Relaxed structures: Pb3ZrSn2O9

In Pb3ZrSn2O9, every Pb atom was replaced by Ca, Ge or Sr. Each began in the structure of Pb3ZrSn2O9, and the atoms and the lattice relaxed within its symmetry.

Ca3ZrSn2O9 (Cmmm), unstable to distortion according to a learned potential, relaxed in r2SCAN (VASP):
{"group": "Cmmm", "cell": {"a": 5.724, "b": 17.241, "c": 4.062}, "sites": [["Ca", "2a", 0, 0, 0], ["Ca", "4i", 0, 0.3226, 0], ["O", "2b", 0, 0.5, 0], ["O", "4f", 0.25, 0.25, 0.5], ["O", "4i", 0, 0.1756, 0], ["O", "8q", 0.2436, 0.0837, 0.5], ["Sn", "4j", 0, 0.1667, 0.5], ["Zr", "2c", 0, 0.5, 0.5]]}

Ca3ZrSn2O9 (Cmmm), unstable to distortion according to a learned potential, relaxed in PBEsol (VASP):
{"group": "Cmmm", "cell": {"a": 5.711, "b": 17.267, "c": 4.056}, "sites": [["Ca", "2a", 0, 0, 0], ["Ca", "4i", 0, 0.32, 0], ["O", "2b", 0, 0.5, 0], ["O", "4f", 0.25, 0.25, 0.5], ["O", "4i", 0, 0.1779, 0], ["O", "8q", 0.2429, 0.0831, 0.5], ["Sn", "4j", 0, 0.1661, 0.5], ["Zr", "2c", 0, 0.5, 0.5]]}

Ge3ZrSn2O9 (Cmmm), unstable to distortion according to a learned potential, relaxed in PBEsol (VASP):
{"group": "Cmmm", "cell": {"a": 5.707, "b": 17.74, "c": 4.006}, "sites": [["Ge", "2a", 0, 0, 0], ["Ge", "4i", 0, 0.2986, 0], ["O", "2b", 0, 0.5, 0], ["O", "4f", 0.25, 0.25, 0.5], ["O", "4i", 0, 0.1905, 0], ["O", "8q", 0.2342, 0.0802, 0.5], ["Sn", "4j", 0, 0.1609, 0.5], ["Zr", "2c", 0, 0.5, 0.5]]}

Sr3ZrSn2O9 (Cmmm), unstable to distortion according to a learned potential, relaxed in r2SCAN (VASP):
{"group": "Cmmm", "cell": {"a": 5.782, "b": 17.348, "c": 4.108}, "sites": [["O", "2b", 0, 0.5, 0], ["O", "4f", 0.25, 0.25, 0.5], ["O", "4i", 0, 0.1685, 0], ["O", "8q", 0.247, 0.0842, 0.5], ["Sn", "4j", 0, 0.1671, 0.5], ["Sr", "2a", 0, 0, 0], ["Sr", "4i", 0, 0.3306, 0], ["Zr", "2c", 0, 0.5, 0.5]]}

Ca3ZrSn2O9 (Cmmm), held on the lattice of Pb3ZrSn2O9, relaxed in r2SCAN (VASP):
{"group": "Cmmm", "cell": {"a": 5.802, "b": 17.434, "c": 4.12}, "sites": [["Ca", "2a", 0, 0, 0], ["Ca", "4i", 0, 0.3203, 0], ["O", "2b", 0, 0.5, 0], ["O", "4f", 0.25, 0.25, 0.5], ["O", "4i", 0, 0.1767, 0], ["O", "8q", 0.2427, 0.0835, 0.5], ["Sn", "4j", 0, 0.1663, 0.5], ["Zr", "2c", 0, 0.5, 0.5]]}

Ca3ZrSn2O9 (Cmmm), held on the lattice of Pb3ZrSn2O9, relaxed in PBEsol (VASP):
{"group": "Cmmm", "cell": {"a": 5.785, "b": 17.405, "c": 4.111}, "sites": [["Ca", "2a", 0, 0, 0], ["Ca", "4i", 0, 0.3181, 0], ["O", "2b", 0, 0.5, 0], ["O", "4f", 0.25, 0.25, 0.5], ["O", "4i", 0, 0.1785, 0], ["O", "8q", 0.2423, 0.0828, 0.5], ["Sn", "4j", 0, 0.1658, 0.5], ["Zr", "2c", 0, 0.5, 0.5]]}
